Relaxed structures: Ga3AlN2As2

One point defect at a time was put into Ga3AlN2As2: Al vacancy; Al-on-As antisite (next to 1 Al and 3 Ga); Al-on-As antisite (next to 4 Ga). The perfect cell has 32 atoms. Its lattice was held, and the atoms relaxed.

A neutral Al vacancy in Ga3AlN2As2 (Pm), 32-atom cell, relaxed in r2SCAN:
31
Lattice="-5.9776 0 -6.1894 5.9867 0 -6.1981 -5.9821 -7.093 0.0044" pbc="T T T"
N -3.772 -4.739 -11.668
Al -3.303 -3.456 -10.393
As -0.637 0 -10.363
N -3.729 -3.597 -8.413
Ga -5.649 -3.597 -8.285
Ga 0.334 -3.496 -8.29
N -3.704 0 -8.323
Ga 0.397 0 -8.247
N 2.171 0 -7.724
As -0.794 -5.32 -7.25
Ga -9.204 -5.125 -7.268
Ga -3.221 -1.968 -7.273
As -6.768 -5.34 -7.163
As -0.786 -1.753 -7.168
Ga -3.231 -5.402 -7.078
Ga 2.751 -1.691 -7.082
N -3.776 -2.354 -5.474
Ga 0.447 -5.245 -5.224
Ga -5.535 -1.848 -5.219
Ga -5.667 -5.449 -5.04
N -3.713 -5.411 -4.971
N 2.269 -1.682 -4.976
Ga 0.315 -1.644 -5.044
Al -3.308 -3.637 -4.199
As -0.839 -3.544 -4.151
As -6.821 -3.549 -4.146
As -1.141 0 -4.081
Al 2.76 0 -4.051
N -3.733 -3.496 -2.219
Ga 0.343 0 -2.185
As -0.799 -1.773 -1.057

A neutral Al vacancy in Ga3AlN2As2 (Pm), 32-atom cell, relaxed in PBEsol:
31
Lattice="-6.0073 0 -6.1488 6.0089 0 -6.1503 -6.0081 -7.0744 0.0007" pbc="T T T"
N -3.785 -4.761 -11.576
Al -3.329 -3.459 -10.315
As -0.67 0 -10.299
N -3.744 -3.602 -8.339
N -3.72 0 -8.251
Ga -5.671 -3.591 -8.222
Ga 0.337 -3.483 -8.223
Ga 0.409 0 -8.202
N 2.19 0 -7.692
As -0.812 -5.305 -7.202
Ga -9.252 -5.137 -7.228
Ga -3.244 -1.938 -7.229
As -6.808 -5.337 -7.114
As -0.8 -1.738 -7.114
Ga -3.263 -5.368 -7.045
Ga 2.745 -1.707 -7.046
N -3.786 -2.313 -5.427
Ga 0.449 -5.235 -5.184
Ga -5.559 -1.839 -5.184
Ga -5.683 -5.444 -4.996
Ga 0.325 -1.631 -4.997
N -3.727 -5.388 -4.943
N 2.281 -1.686 -4.944
Al -3.33 -3.615 -4.165
As -6.856 -3.54 -4.126
As -0.848 -3.534 -4.126
As -1.165 0 -4.05
Al 2.769 0 -4.027
N -3.745 -3.472 -2.19
Ga 0.349 0 -2.173
As -0.813 -1.769 -1.052

A neutral Al-on-As antisite (next to 1 Al and 3 Ga) in Ga3AlN2As2 (Pm), 32-atom cell, relaxed in r2SCAN:
32
Lattice="-5.9776 0 -6.1894 5.9867 0 -6.1981 -5.9821 -7.093 0.0044" pbc="T T T"
N -3.81 -5.275 -11.289
Al -3.276 -3.612 -10.317
As -0.736 0 -10.254
N -3.691 0 -8.394
N -3.744 -3.583 -8.316
N 2.205 0 -8.272
Ga -5.701 -3.63 -8.16
Ga 0.281 -3.463 -8.165
Ga 0.256 0 -8.144
As -0.731 -5.445 -7.402
Ga -9.249 -5.31 -7.269
Ga -3.181 -5.32 -7.258
Ga -3.267 -1.783 -7.274
Ga 2.801 -1.773 -7.262
As -6.769 -5.364 -6.897
As -0.787 -1.729 -6.901
Ga 0.238 -5.33 -5.26
Ga -5.744 -1.763 -5.256
N -3.571 -5.275 -5.091
N -3.814 -1.818 -5.095
N 2.411 -1.818 -5.095
Ga -5.468 -5.297 -4.757
Ga 0.514 -1.796 -4.761
Al -1.107 0 -4.82
As -0.825 -3.622 -4.059
As -6.807 -3.471 -4.055
Al -3.28 -3.481 -4.123
Al -3.469 0 -4.094
Al 2.821 0 -4.14
Ga 0.343 0 -2.64
N -3.749 -3.51 -2.122
As -0.735 -1.648 -1.208

A neutral Al-on-As antisite (next to 1 Al and 3 Ga) in Ga3AlN2As2 (Pm), 32-atom cell, relaxed in PBEsol:
32
Lattice="-6.0073 0 -6.1488 6.0089 0 -6.1503 -6.0081 -7.0744 0.0007" pbc="T T T"
N -3.829 -5.269 -11.219
Al -3.305 -3.607 -10.242
As -0.737 0 -10.171
N -3.761 -3.577 -8.254
N -3.702 0 -8.328
N 2.211 0 -8.2
Ga -5.716 -3.619 -8.095
Ga 0.292 -3.455 -8.096
Ga 0.26 0 -8.061
As -0.75 -5.451 -7.368
Ga -9.308 -5.302 -7.223
Ga -3.208 -5.307 -7.198
Ga -3.3 -1.772 -7.223
Ga 2.8 -1.767 -7.199
As -6.816 -5.342 -6.832
As -0.808 -1.733 -6.833
Ga 0.245 -5.312 -5.238
Ga -5.763 -1.763 -5.238
N -3.573 -5.264 -5.071
N -3.83 -1.806 -5.07
N 2.435 -1.81 -5.072
Al -1.159 0 -4.83
Ga -5.472 -5.299 -4.711
Ga 0.536 -1.776 -4.712
Al -3.306 -3.468 -4.093
Al -3.522 0 -4.059
Al 2.842 0 -4.113
As -0.836 -3.608 -4.029
As -6.844 -3.467 -4.028
Ga 0.365 0 -2.648
N -3.762 -3.497 -2.105
As -0.751 -1.624 -1.219

A neutral Al-on-As antisite (next to 4 Ga) in Ga3AlN2As2 (Pm), 32-atom cell, relaxed in r2SCAN:
32
Lattice="-5.9776 0 -6.1894 5.9867 0 -6.1981 -5.9821 -7.093 0.0044" pbc="T T T"
N -3.612 -5.32 -11.444
As -6.817 -7.018 -10.56
Al -3.22 -3.482 -10.387
N -3.773 -3.191 -8.565
N 2.209 -0.356 -8.57
Ga -5.652 -3.457 -8.443
Ga 0.33 -0.09 -8.447
Ga -2.75 -5.32 -8.323
N -9.646 -7.06 -8.186
Ga 0.345 -3.889 -7.999
As -6.5 -5.32 -7.268
As -0.745 -1.853 -7.264
Ga -3.22 -1.76 -7.277
Ga 2.762 -1.787 -7.282
Ga -8.972 -5.32 -7.23
Al -2.302 -5.32 -5.807
Ga 0.461 -5.32 -5.633
Ga 0.314 -1.688 -5.153
Ga -5.63 -5.32 -5.102
Ga -5.668 -1.858 -5.148
N -3.705 -1.801 -5.136
N 2.277 -1.746 -5.14
N -3.732 -5.32 -4.601
As -0.84 -3.621 -4.37
Al -3.225 -0.065 -4.193
As -6.723 -7.046 -3.949
As -6.723 -3.593 -3.949
Al -3.367 -3.476 -3.916
Al 2.615 -0.07 -3.921
N -3.669 -3.579 -1.997
Ga -5.642 -6.751 -1.8
As -0.75 -1.693 -1.071

A neutral Al-on-As antisite (next to 4 Ga) in Ga3AlN2As2 (Pm), 32-atom cell, relaxed in PBEsol:
32
Lattice="-6.0073 0 -6.1488 6.0089 0 -6.1503 -6.0081 -7.0744 0.0007" pbc="T T T"
N -3.618 -5.306 -11.343
As -6.868 -7.007 -10.493
Al -3.248 -3.465 -10.355
N -3.771 -3.247 -8.509
N 2.237 -0.29 -8.51
Ga -5.666 -3.463 -8.397
Ga 0.342 -0.074 -8.398
Ga -2.721 -5.306 -8.278
N -9.702 -7.051 -8.122
Ga 0.339 -3.896 -7.899
Ga -9.022 -5.306 -7.19
As -6.553 -5.306 -7.218
Ga -3.244 -1.774 -7.229
As -0.755 -1.838 -7.224
Ga 2.764 -1.763 -7.229
Al -2.285 -5.306 -5.775
Ga 0.474 -5.306 -5.574
Ga -5.649 -5.306 -5.066
Ga -5.699 -1.871 -5.11
N -3.726 -1.808 -5.116
Ga 0.309 -1.666 -5.111
N 2.282 -1.73 -5.117
N -3.749 -5.306 -4.583
As -0.861 -3.605 -4.344
Al -3.249 -0.072 -4.205
As -6.773 -7.015 -3.896
As -6.773 -3.597 -3.896
Al -3.404 -3.466 -3.894
Al 2.604 -0.071 -3.894
N -3.695 -3.561 -1.974
Ga -5.67 -6.716 -1.749
As -0.756 -1.699 -1.074
